Relaxed structures: Cr2WMoN4

Biaxial strain was applied to Cr2WMoN4 in the (0001) plane. Positive strain is tensile. The atoms and the rest of the lattice relaxed, so that the only stress is the imposed one.

Cr2WMoN4 (P3m1), relaxed in PBE (GPAW):
{"group": "P3m1", "cell": {"a": 2.78, "c": 21.892}, "sites": [["Cr", "1a", 0, 0, 0.1321], ["Cr", "1a", 0, 0, 0.2481], ["Cr", "1a", 0, 0, 0.364], ["Cr", "1a", 0, 0, 0.88], ["Mo", "1a", 0, 0, 0.6237], ["Mo", "1a", 0, 0, 0.756], ["N", "1b", "1/3", "2/3", 0.0734], ["N", "1b", "1/3", "2/3", 0.1896], ["N", "1b", "1/3", "2/3", 0.5591], ["N", "1b", "1/3", "2/3", 0.6872], ["N", "1c", "2/3", "1/3", 0.3066], ["N", "1c", "2/3", "1/3", 0.423], ["N", "1c", "2/3", "1/3", 0.8225], ["N", "1c", "2/3", "1/3", 0.9388], ["W", "1a", 0, 0, 0.006], ["W", "1a", 0, 0, 0.49]]}

Cr2WMoN4 (P3m1), +0.8% biaxial strain in the (0001) plane, relaxed in PBE (GPAW):
{"group": "P3m1", "cell": {"a": 2.803, "c": 21.804}, "sites": [["Cr", "1a", 0, 0, 0.1322], ["Cr", "1a", 0, 0, 0.2481], ["Cr", "1a", 0, 0, 0.364], ["Cr", "1a", 0, 0, 0.88], ["Mo", "1a", 0, 0, 0.6237], ["Mo", "1a", 0, 0, 0.756], ["N", "1b", "1/3", "2/3", 0.0731], ["N", "1b", "1/3", "2/3", 0.1896], ["N", "1b", "1/3", "2/3", 0.559], ["N", "1b", "1/3", "2/3", 0.6872], ["N", "1c", "2/3", "1/3", 0.3066], ["N", "1c", "2/3", "1/3", 0.4233], ["N", "1c", "2/3", "1/3", 0.8223], ["N", "1c", "2/3", "1/3", 0.9389], ["W", "1a", 0, 0, 0.0059], ["W", "1a", 0, 0, 0.4901]]}

Cr2WMoN4 (P3m1), +1.6% biaxial strain in the (0001) plane, relaxed in PBE (GPAW):
{"group": "P3m1", "cell": {"a": 2.825, "c": 21.718}, "sites": [["Cr", "1a", 0, 0, 0.1322], ["Cr", "1a", 0, 0, 0.2481], ["Cr", "1a", 0, 0, 0.3641], ["Cr", "1a", 0, 0, 0.88], ["Mo", "1a", 0, 0, 0.6238], ["Mo", "1a", 0, 0, 0.756], ["N", "1b", "1/3", "2/3", 0.0727], ["N", "1b", "1/3", "2/3", 0.1897], ["N", "1b", "1/3", "2/3", 0.559], ["N", "1b", "1/3", "2/3", 0.6871], ["N", "1c", "2/3", "1/3", 0.3066], ["N", "1c", "2/3", "1/3", 0.4236], ["N", "1c", "2/3", "1/3", 0.8221], ["N", "1c", "2/3", "1/3", 0.939], ["W", "1a", 0, 0, 0.0059], ["W", "1a", 0, 0, 0.4901]]}

Cr2WMoN4 (P3m1), +2.4% biaxial strain in the (0001) plane, relaxed in PBE (GPAW):
{"group": "P3m1", "cell": {"a": 2.847, "c": 21.632}, "sites": [["Cr", "1a", 0, 0, 0.1321], ["Cr", "1a", 0, 0, 0.248], ["Cr", "1a", 0, 0, 0.364], ["Cr", "1a", 0, 0, 0.8799], ["Mo", "1a", 0, 0, 0.6238], ["Mo", "1a", 0, 0, 0.7559], ["N", "1b", "1/3", "2/3", 0.0724], ["N", "1b", "1/3", "2/3", 0.1897], ["N", "1b", "1/3", "2/3", 0.5591], ["N", "1b", "1/3", "2/3", 0.6872], ["N", "1c", "2/3", "1/3", 0.3066], ["N", "1c", "2/3", "1/3", 0.4241], ["N", "1c", "2/3", "1/3", 0.822], ["N", "1c", "2/3", "1/3", 0.9392], ["W", "1a", 0, 0, 0.0058], ["W", "1a", 0, 0, 0.4902]]}

Cr2WMoN4 (P3m1), +2.4% biaxial strain in the (0001) plane, other dimensions held, relaxed in PBE (GPAW):
{"group": "P3m1", "cell": {"a": 2.847, "c": 21.892}, "sites": [["Cr", "1a", 0, 0, 0.1321], ["Cr", "1a", 0, 0, 0.2481], ["Cr", "1a", 0, 0, 0.364], ["Cr", "1a", 0, 0, 0.8799], ["Mo", "1a", 0, 0, 0.6238], ["Mo", "1a", 0, 0, 0.7559], ["N", "1b", "1/3", "2/3", 0.0724], ["N", "1b", "1/3", "2/3", 0.1896], ["N", "1b", "1/3", "2/3", 0.5592], ["N", "1b", "1/3", "2/3", 0.6869], ["N", "1c", "2/3", "1/3", 0.3067], ["N", "1c", "2/3", "1/3", 0.4242], ["N", "1c", "2/3", "1/3", 0.8219], ["N", "1c", "2/3", "1/3", 0.9392], ["W", "1a", 0, 0, 0.0058], ["W", "1a", 0, 0, 0.4902]]}
